Relaxed structures: Sc2In3Ga3N8

One point defect at a time was put into Sc2In3Ga3N8: N vacancy (site 1 of 8); N vacancy (site 6 of 8); In vacancy (site 2 of 3). The perfect cell has 32 atoms. Its lattice was held, and the atoms relaxed.

Sc2In3Ga3N8 (Cm), relaxed in r2SCAN:
{"group": "Cm", "cell": {"a": 12.328, "b": 3.397, "c": 11.84, "beta": 118.45}, "sites": [["Ga", "2a", 0.0022, 0, 0.6641], ["Ga", "2a", 0.2446, 0.5, 0.7027], ["Ga", "2a", 0.4965, 0, 0.4259], ["In", "2a", 0.0023, 0, 0.1734], ["In", "2a", 0.2511, 0, 0.4682], ["In", "2a", 0.4969, 0, 0.905], ["N", "2a", 0.0496, 0, 0.3759], ["N", "2a", 0.0585, 0.5, 0.6128], ["N", "2a", 0.0626, 0, 0.8475], ["N", "2a", 0.0661, 0.5, 0.1125], ["N", "2a", 0.2969, 0, 0.8017], ["N", "2a", 0.3044, 0.5, 0.0657], ["N", "2a", 0.3168, 0, 0.3296], ["N", "2a", 0.3203, 0.5, 0.5897], ["Sc", "2a", 0.252, 0, 0.9516], ["Sc", "2a", 0.2592, 0.5, 0.2138]]}

Sc2In3Ga3N8 (Cm), relaxed in PBEsol:
{"group": "Cm", "cell": {"a": 12.296, "b": 3.388, "c": 11.806, "beta": 118.38}, "sites": [["Ga", "2a", 0.0024, 0, 0.6641], ["Ga", "2a", 0.2448, 0.5, 0.703], ["Ga", "2a", 0.4966, 0, 0.4256], ["In", "2a", 0.0019, 0, 0.1732], ["In", "2a", 0.251, 0, 0.4676], ["In", "2a", 0.4969, 0, 0.9054], ["N", "2a", 0.0499, 0, 0.3757], ["N", "2a", 0.0588, 0.5, 0.6129], ["N", "2a", 0.063, 0, 0.848], ["N", "2a", 0.0663, 0.5, 0.1126], ["N", "2a", 0.297, 0, 0.8024], ["N", "2a", 0.3038, 0.5, 0.0656], ["N", "2a", 0.3166, 0, 0.3288], ["N", "2a", 0.3203, 0.5, 0.5894], ["Sc", "2a", 0.2521, 0, 0.9521], ["Sc", "2a", 0.2588, 0.5, 0.2135]]}

A neutral N vacancy (site 1 of 8) in Sc2In3Ga3N8 (Cm), 32-atom cell, relaxed in r2SCAN:
31
Lattice="-6.1639 1.6986 0.039 0 6.7945 0 -0.5899 -1.6986 -10.4071" pbc="T T T"
N -3.376 1.732 -9.723
N -3.377 5.072 -9.731
N -6.574 1.708 -9.214
N -6.555 5.097 -9.189
In -1.526 1.708 -8.597
In -1.523 5.096 -8.62
Sc -4.767 1.703 -8.161
Sc -4.749 5.093 -8.151
N -4.696 3.394 -6.942
N -4.685 6.799 -6.948
N -2.076 1.698 -6.475
N -2.084 5.093 -6.488
Ga -3.003 0 -5.964
Ga -3.007 3.393 -5.972
In -6.276 3.393 -5.487
In -6.28 6.794 -5.508
N -6.094 1.688 -4.225
N -6.082 5.102 -4.204
N -3.286 3.388 -4.006
N -3.273 6.791 -3.991
Ga -4.277 1.687 -3.454
Ga -4.247 5.091 -3.52
Ga -1.466 0.002 -3.052
Ga -1.503 3.394 -3.068
N -1.372 1.709 -2.036
N -1.433 5.087 -2.021
N -4.569 1.692 -1.544
In -5.586 3.529 -0.99
In -5.622 6.681 -0.963
Sc -2.787 1.703 -0.492
Sc -2.865 5.097 -0.504

A neutral N vacancy (site 1 of 8) in Sc2In3Ga3N8 (Cm), 32-atom cell, relaxed in PBEsol:
31
Lattice="-6.1478 1.6942 0.0347 0 6.7768 0 -0.5955 -1.6942 -10.3844" pbc="T T T"
N -3.38 1.728 -9.704
N -3.381 5.057 -9.714
N -6.561 1.704 -9.198
N -6.54 5.081 -9.178
In -1.532 1.703 -8.58
In -1.527 5.081 -8.606
Sc -4.763 1.699 -8.149
Sc -4.745 5.079 -8.14
N -4.689 3.386 -6.937
N -4.677 6.78 -6.945
N -2.071 1.694 -6.463
N -2.078 5.079 -6.479
Ga -2.998 -0.001 -5.955
Ga -3.002 3.385 -5.962
In -6.262 3.385 -5.483
In -6.265 6.776 -5.505
N -6.079 1.683 -4.222
N -6.068 5.089 -4.199
N -3.28 3.381 -3.995
N -3.265 6.775 -3.982
Ga -4.238 5.081 -3.508
Ga -4.265 1.683 -3.449
Ga -1.502 3.385 -3.058
Ga -1.464 0.002 -3.042
N -1.371 1.704 -2.024
N -1.435 5.073 -2.009
N -4.554 1.687 -1.537
In -5.572 3.521 -0.988
In -5.608 6.659 -0.967
Sc -2.781 1.698 -0.487
Sc -2.863 5.083 -0.501

A neutral N vacancy (site 6 of 8) in Sc2In3Ga3N8 (Cm), 32-atom cell, spin-polarized, relaxed in r2SCAN:
31
Lattice="-6.1639 1.6986 0.039 0 6.7945 0 -0.5899 -1.6986 -10.4071" pbc="T T T"
N -3.369 1.687 -9.714
N -3.39 5.104 -9.702
N -6.57 1.698 -9.216
N -6.574 5.101 -9.205
In -1.523 1.697 -8.581
In -1.531 5.101 -8.582
Sc -4.761 1.701 -8.15
Sc -4.775 5.099 -8.122
N -4.694 3.39 -6.922
N -4.731 6.808 -6.926
N -2.055 1.688 -6.468
N -2.059 5.113 -6.475
Ga -3.022 0 -5.992
Ga -2.978 3.405 -5.975
In -6.254 3.246 -5.392
In -6.261 6.954 -5.367
N -6.096 5.087 -4.264
N -3.251 3.427 -4.02
N -3.33 6.781 -4.042
Ga -4.146 1.718 -3.509
Ga -4.291 5.083 -3.48
Ga -1.586 -0.031 -3.111
Ga -1.467 3.401 -3.102
N -1.395 1.664 -2.097
N -1.376 5.103 -2.067
N -4.551 1.706 -1.633
N -4.532 5.092 -1.565
In -5.672 3.396 -0.957
In -5.653 6.798 -0.947
Sc -2.795 1.695 -0.5
Sc -2.778 5.095 -0.476

A neutral N vacancy (site 6 of 8) in Sc2In3Ga3N8 (Cm), 32-atom cell, spin-polarized, relaxed in PBEsol:
31
Lattice="-6.1478 1.6942 0.0347 0 6.7768 0 -0.5955 -1.6942 -10.3844" pbc="T T T"
N -3.373 1.683 -9.696
N -3.393 5.091 -9.684
N -6.556 1.693 -9.197
N -6.56 5.088 -9.186
In -1.529 1.693 -8.566
In -1.536 5.088 -8.566
Sc -4.756 1.696 -8.138
Sc -4.769 5.085 -8.111
N -4.687 3.381 -6.916
N -4.723 6.79 -6.923
N -2.049 1.684 -6.458
N -2.051 5.099 -6.462
Ga -3.015 0 -5.986
Ga -2.973 3.395 -5.968
In -6.241 3.236 -5.389
In -6.244 6.933 -5.366
N -6.082 5.073 -4.26
N -3.249 3.417 -4.013
N -3.318 6.762 -4.036
Ga -4.141 1.711 -3.504
Ga -4.28 5.07 -3.475
Ga -1.576 -0.026 -3.101
Ga -1.467 3.393 -3.093
N -1.397 1.663 -2.083
N -1.377 5.092 -2.058
N -4.542 1.701 -1.628
N -4.516 5.079 -1.558
In -5.66 3.389 -0.954
In -5.641 6.778 -0.944
Sc -2.794 1.69 -0.497
Sc -2.771 5.083 -0.472

A neutral In vacancy (site 2 of 3) in Sc2In3Ga3N8 (Cm), 32-atom cell, spin-polarized, relaxed in r2SCAN:
31
Lattice="-6.1639 1.6986 0.039 0 6.7945 0 -0.5899 -1.6986 -10.4071" pbc="T T T"
N -3.382 1.691 -9.726
N -3.346 5.088 -9.712
N -6.598 1.701 -9.214
N -6.59 5.088 -9.203
In -1.558 1.696 -8.601
In -1.504 5.093 -8.553
Sc -4.77 1.657 -8.156
Sc -4.754 5.091 -8.154
N -4.675 3.368 -6.958
N -4.621 6.77 -7.039
N -2.077 1.714 -6.478
N -2.271 5.115 -6.535
Ga -3.078 0.044 -5.953
Ga -3.019 3.381 -5.944
In -6.27 3.395 -5.574
N -6.073 4.975 -4.151
N -6.064 1.829 -4.136
N -3.279 3.406 -3.999
N -3.284 6.805 -4.001
Ga -4.239 5.123 -3.469
Ga -4.225 1.69 -3.449
Ga -1.509 -0.033 -3.095
Ga -1.511 3.439 -3.094
N -1.354 1.702 -2.103
N -1.388 5.102 -2.056
N -4.532 5.107 -1.561
N -4.507 1.694 -1.541
In -5.638 3.397 -0.946
In -5.661 6.801 -0.938
Sc -2.737 1.686 -0.478
Sc -2.777 5.097 -0.475

A neutral In vacancy (site 2 of 3) in Sc2In3Ga3N8 (Cm), 32-atom cell, spin-polarized, relaxed in PBEsol:
31
Lattice="-6.1478 1.6942 0.0347 0 6.7768 0 -0.5955 -1.6942 -10.3844" pbc="T T T"
N -3.386 1.685 -9.702
N -3.353 5.074 -9.699
N -6.587 1.695 -9.197
N -6.567 5.075 -9.176
In -1.559 1.693 -8.58
In -1.513 5.078 -8.531
Sc -4.768 1.652 -8.149
Sc -4.736 5.061 -8.135
N -4.679 3.344 -6.955
N -4.608 6.748 -7.02
N -2.075 1.712 -6.467
N -2.296 5.108 -6.543
Ga -3.053 0.041 -5.931
Ga -3.015 3.383 -5.941
In -6.259 3.384 -5.552
N -6.059 4.971 -4.159
N -6.052 1.817 -4.139
N -3.271 3.4 -3.995
N -3.275 6.789 -3.987
Ga -4.229 1.692 -3.45
Ga -4.242 5.108 -3.472
Ga -1.497 -0.033 -3.091
Ga -1.499 3.435 -3.099
N -1.353 1.702 -2.093
N -1.383 5.088 -2.042
N -4.518 5.095 -1.555
N -4.491 1.691 -1.534
In -5.624 3.389 -0.946
In -5.644 6.786 -0.932
Sc -2.729 1.682 -0.478
Sc -2.771 5.081 -0.477
